Relaxed structures: Rh2NiInC

One point defect at a time was put into Rh2NiInC: Ni vacancy; In vacancy. The perfect cell has 30 atoms. Its lattice was held, and the atoms relaxed.

Rh2NiInC (P4/mmm), relaxed in r2SCAN+rVV10:
{"group": "P4/mmm", "cell": {"a": 4.064, "c": 3.868}, "sites": [["C", "1b", 0, 0, 0.5], ["In", "1c", 0.5, 0.5, 0], ["Ni", "1a", 0, 0, 0], ["Rh", "2e", 0, 0.5, 0.5]]}

A neutral Ni vacancy in Rh2NiInC (P4/mmm), 30-atom cell, relaxed in r2SCAN (doubtful: the cell, or its vacuum, may be too small for this result):
{"group": "C2/m", "cell": {"a": 11.26, "b": 8.148, "c": 8.775, "beta": 105.98}, "sites": [["C", "4i", 0.0853, 0.5, 0.8335], ["C", "4i", 0.0872, 0, 0.8269], ["C", "4i", 0.2492, 0.5, 0.501], ["In", "4h", 0, 0.2529, 0.5], ["In", "8j", 0.1565, 0.2417, 0.1601], ["Ni", "2b", 0, 0.5, 0], ["Ni", "4i", 0.1826, 0.5, 0.6796], ["Ni", "4i", 0.1844, 0, 0.6788], ["Rh", "4f", 0.25, 0.25, 0.5], ["Rh", "4i", 0.0771, 0, 0.3376], ["Rh", "4i", 0.0793, 0.5, 0.3334], ["Rh", "4i", 0.2494, 0.5, 0.0041], ["Rh", "8j", 0.0886, 0.2472, 0.8303]]}

A neutral Ni vacancy in Rh2NiInC (P4/mmm), 30-atom cell, relaxed in PBEsol (doubtful: the cell, or its vacuum, may be too small for this result):
{"group": "C2/m", "cell": {"a": 11.208, "b": 8.097, "c": 8.744, "beta": 106.17}, "sites": [["C", "4i", 0.0849, 0.5, 0.8336], ["C", "4i", 0.0859, 0, 0.8296], ["C", "4i", 0.2497, 0.5, 0.5005], ["In", "4h", 0, 0.2535, 0.5], ["In", "8j", 0.1571, 0.2415, 0.1604], ["Ni", "2b", 0, 0.5, 0], ["Ni", "4i", 0.1799, 0.5, 0.6774], ["Ni", "4i", 0.1806, 0, 0.6768], ["Rh", "4f", 0.25, 0.25, 0.5], ["Rh", "4i", 0.0774, 0, 0.3381], ["Rh", "4i", 0.0804, 0.5, 0.3329], ["Rh", "4i", 0.2491, 0.5, 0.0042], ["Rh", "8j", 0.0885, 0.2476, 0.8304]]}

A neutral Ni vacancy in Rh2NiInC (P4/mmm), 30-atom cell, relaxed in r2SCAN+rVV10 (doubtful: the cell, or its vacuum, may be too small for this result):
{"group": "C2/m", "cell": {"a": 11.222, "b": 8.129, "c": 8.74, "beta": 105.87}, "sites": [["C", "4i", 0.0851, 0.5, 0.8334], ["C", "4i", 0.0862, 0, 0.8289], ["C", "4i", 0.2496, 0.5, 0.5005], ["In", "4h", 0, 0.253, 0.5], ["In", "8j", 0.157, 0.2419, 0.1605], ["Ni", "2b", 0, 0.5, 0], ["Ni", "4i", 0.1812, 0.5, 0.6784], ["Ni", "4i", 0.1831, 0, 0.6787], ["Rh", "4f", 0.25, 0.25, 0.5], ["Rh", "4i", 0.0773, 0, 0.3376], ["Rh", "4i", 0.0797, 0.5, 0.3333], ["Rh", "4i", 0.2495, 0.5, 0.0037], ["Rh", "8j", 0.0884, 0.2472, 0.8307]]}

A neutral In vacancy in Rh2NiInC (P4/mmm), 30-atom cell, relaxed in r2SCAN:
{"group": "C2/m", "cell": {"a": 11.26, "b": 8.148, "c": 8.775, "beta": 105.98}, "sites": [["C", "4e", 0.25, 0.25, 0], ["C", "8j", 0.0828, 0.2523, 0.3277], ["In", "2a", 0, 0, 0], ["In", "4i", 0.1636, 0.5, 0.6663], ["In", "4i", 0.1673, 0, 0.668], ["Ni", "4h", 0, 0.253, 0.5], ["Ni", "8j", 0.1746, 0.2428, 0.1736], ["Rh", "4f", 0.25, 0.25, 0.5], ["Rh", "4i", 0.0849, 0.5, 0.3363], ["Rh", "4i", 0.0853, 0, 0.3347], ["Rh", "4i", 0.2488, 0, 0.0023], ["Rh", "8j", 0.0846, 0.2461, 0.829]]}

A neutral In vacancy in Rh2NiInC (P4/mmm), 30-atom cell, relaxed in PBEsol:
{"group": "C2/m", "cell": {"a": 11.208, "b": 8.097, "c": 8.744, "beta": 106.17}, "sites": [["C", "4e", 0.25, 0.25, 0], ["C", "8j", 0.0829, 0.252, 0.3288], ["In", "2a", 0, 0, 0], ["In", "4i", 0.1639, 0.5, 0.6665], ["In", "4i", 0.1673, 0, 0.6688], ["Ni", "4h", 0, 0.2533, 0.5], ["Ni", "8j", 0.1721, 0.2441, 0.1711], ["Rh", "4f", 0.25, 0.25, 0.5], ["Rh", "4i", 0.0849, 0.5, 0.3345], ["Rh", "4i", 0.0851, 0, 0.335], ["Rh", "4i", 0.2498, 0, 0.0019], ["Rh", "8j", 0.084, 0.2472, 0.8308]]}

A neutral In vacancy in Rh2NiInC (P4/mmm), 30-atom cell, relaxed in r2SCAN+rVV10:
{"group": "C2/m", "cell": {"a": 11.222, "b": 8.129, "c": 8.74, "beta": 105.87}, "sites": [["C", "4e", 0.25, 0.25, 0], ["C", "8j", 0.0829, 0.2521, 0.328], ["In", "2a", 0, 0, 0], ["In", "4i", 0.1635, 0.5, 0.6661], ["In", "4i", 0.1669, 0, 0.6682], ["Ni", "4h", 0, 0.2533, 0.5], ["Ni", "8j", 0.174, 0.2437, 0.1728], ["Rh", "4f", 0.25, 0.25, 0.5], ["Rh", "4i", 0.0851, 0.5, 0.3346], ["Rh", "4i", 0.0852, 0, 0.335], ["Rh", "4i", 0.2498, 0, 0.0019], ["Rh", "8j", 0.0842, 0.2467, 0.83]]}
